Computed properties of KTaP2 (I-42d)

KTaP2 was built from KTaN2 (I-42d) by replacing N by P.

r2SCAN: meta-GGA DFT (our DFT code), gave the structure
G0W0@PBEsol: many-body GW (VASP), at the r2SCAN geometry
PBEsol: plane-wave DFT (our DFT code), relaxed for itself
LAK: meta-GGA DFT (VASP), relaxed for itself

Computing times, on virtual CPUs of a shared AMD EPYC server
Method | k-points | One run
r2SCAN (our DFT code) | 7×7×7 | 74 s on 1 CPU
PBEsol (our DFT code) | 7×7×7 | 59 s on 1 CPU
LAK (VASP) | 7×7×7 | not given
HSE06 (VASP) | 4×4×4 | not given
HISS (our DFT code) | 4×4×4 | 49 s on 2 CPUs
G0W0@PBEsol (VASP) | 3×3×3 | not given
evGW0@r2SCAN (VASP) | 3×3×3 | not given
One run is the wall time to compute the 8-atom cell from scratch, at fixed geometry with those k-points, plus any analysis of its bands, orbitals and charges, which differs between methods.

The G0W0@PBEsol gap is rough, as its basis and k-mesh aren't fully converged. The formation energy's elemental references include orthorhombic P.

{"space_group": "I-42d (No. 122)", "abc_angstrom": [6.949, 6.949, 10.234], "angles": [90, 90, 90], "sites": [["P", "8d", 0.25, 0.1379, 0.375], ["K", "4a", 0, 0, 0], ["Ta", "4b", 0, 0, 0.5]]}

K has 4 P at 3.31 Å; Ta has 4 P at 2.36 Å.

Property | Method and value
Band gap (eV) | r2SCAN gives 0.90, G0W0@PBEsol gives 1.32, PBEsol gives 0.71, LAK gives 1.13
Formation energy (eV/atom) | r2SCAN gives −0.418, PBEsol gives −0.213, LAK gives −0.485
Volume per atom (Å³) | r2SCAN gives 30.89, PBEsol gives 30.36, LAK gives 31.18
Harmonic-mean electron mass (m_e) | r2SCAN gives 0.723, PBEsol gives 0.682
Harmonic-mean hole mass (m_e) | r2SCAN gives 0.61, PBEsol gives 0.56
Highest TO phonon at Γ (cm⁻¹) | r2SCAN gives 492, PBEsol gives 485

In r2SCAN the gap is indirect; the valence edge is mainly P p; the conduction edge is mainly Ta d. The self-consistent evGW0@r2SCAN in the program VASP gives a band gap of 1.50 eV.

At 0 K, r2SCAN finds no imaginary vibration at the zone centre, though PBEsol finds it unstable against strain.